CsRb3Au7Sn2 (R3m)

This crystal was derived from Cs4Au7Sn2 (R-3m) by replacing 75% of the Cs by Rb in an ordered pattern.

PBEsol: plane-wave DFT (VASP), gave the structure
PET-OMat-S: machine-learned potential, relaxed for itself

Computing times, on virtual CPUs of a shared server
Method | k-points | One run
PBEsol (VASP) | 6×6×6 | 3.1 min on 4 CPUs
PET-OMat-S | n/a | under 1 s on 1 CPU
One run is the wall time to compute the 13-atom cell from scratch, at fixed geometry with those k-points, plus any analysis of its bands, orbitals and charges, which differs between methods.

The density of states is a broadened average over interpolated bands, and can be 20% or more from the value at the Fermi level itself.

The crystal is trigonal (R3m). Its primitive cell in extended XYZ format, in Å:
13
Lattice="3.4144 5.9138 0 -6.8287 0 0 0 -3.9426 9.6509" pbc="T T T"
Sn 0 3.943 3.393
Sn -3.414 -1.971 6.282
Rb -3.414 1.971 4.21
Rb -3.414 1.971 0.5
Rb 0 0 5.415
Cs 0 0 9.115
Au -3.414 0.384 7.403
Au -1.376 -0.794 2.259
Au -2.04 2.765 7.403
Au -5.453 -0.794 2.259
Au 2.04 2.765 7.403
Au 0 0 0.007
Au 0 1.589 2.259

At 0 K, PET-OMat-S finds no imaginary vibration in a supercell of 52 atoms.

Property | Method and value
Formation energy (eV/atom) | PBEsol gives −0.298, PET-OMat-S gives −0.381
Volume per atom (Å³) | PBEsol gives 29.98, PET-OMat-S gives 32.13
Bulk modulus (GPa) | PET-OMat-S gives 33
Density of states within 0.4 eV of E_F (states/eV per atom) | PBEsol gives 0.26

It has no band gap in PBEsol, and the states at the Fermi level are mainly Au d and Au p.